Crystal record: Pb4SnSe2Te3 (C2/m)

The starting structure is that of Pb4SnTe5 (R-3m), with 2/5 of the Te replaced by Se in one ordered arrangement.

r2SCAN: meta-GGA DFT (our DFT code), gave the structure
HSE06: hybrid DFT (our DFT code), at the r2SCAN geometry
PBEsol: plane-wave DFT (our DFT code), relaxed for itself
SevenNet-l3i5: machine-learned potential, relaxed for itself

Computing times, on virtual CPUs of a shared Intel Xeon server
Method | k-points | One run
r2SCAN (our DFT code) | 7×7×2 | 99 s on 2 CPUs
r2SCAN (GPAW) | 7×7×2 | not given
PBEsol (our DFT code) | 7×7×2 | 2.1 min on 1 CPU
HSE06 (our DFT code) | 4×4×1 | 78 s on 2 CPUs
HISS (our DFT code) | 4×4×1 | 87 s on 2 CPUs
SevenNet-l3i5 | n/a | under 1 s on 1 CPU
One run is the wall time to compute the 10-atom cell from scratch, at fixed geometry with those k-points, plus any analysis of its bands, orbitals and charges, which differs between methods. Semilocal runs correct the energies, forces and stresses of HSE06 (our DFT code) and HISS (our DFT code) for a coarse k-mesh, and a single run's time leaves them out.

To within 0.02 Å, the relaxed crystal has the higher symmetry R-3m. In a test of crystals so near a higher symmetry, about one in twenty had stopped over 1 meV per atom short of its minimum. Spin-orbit coupling is left out of the properties listed below, though the crystal holds Pb and Te. The HSE06 k-mesh is coarse, which can put its gap about 0.1 eV off.

The crystal is monoclinic, C2/m (No. 12), with a = 7.791 Å, b = 4.497 Å, c = 18.537 Å, β = 98.0°. Its sites are Se 4i (0.696, 0, 0.0886); Sn 2a (0, 0, 0); Te 2d (0, 1/2, 1/2), 4i (0.096, 0, 0.2883); Pb 4i (0.394, 0, 0.1821), 4i (0.202, 0, 0.6059). Sn has 6 Se at 3.06 Å.

Property | Method and value
Band gap (eV) | r2SCAN gives 0.60, HSE06 gives 0.73, PBEsol gives 0.24
Formation energy (eV/atom) | r2SCAN gives −0.511, PBEsol gives −0.411, SevenNet-l3i5 gives −0.443
Volume per atom (Å³) | r2SCAN gives 32.16, PBEsol gives 30.87, SevenNet-l3i5 gives 32.65
Bulk modulus (GPa) | PBEsol gives 48, SevenNet-l3i5 gives 41
Harmonic-mean electron mass (m_e) | r2SCAN gives 0.197, HSE06 gives 0.175
Shear modulus (GPa) | PBEsol gives 29, SevenNet-l3i5 gives 21
Debye temperature from elasticity (K) | PBEsol gives 199, SevenNet-l3i5 gives 175

In r2SCAN the gap is nearly direct.

The polar vibrations of monochalcogenides of Ge, Sn or Pb are sensitive to the pseudopotential, the basis and, with a narrow gap or none, the k-mesh. Under one functional, two programs can differ on them by tens of cm⁻¹, and even on whether the cell is stable, so a difference between methods needn't come from the functional. At 0 K, PBEsol finds no imaginary vibration at the zone centre, though SevenNet-l3i5 finds a vibration that is very soft or unstable.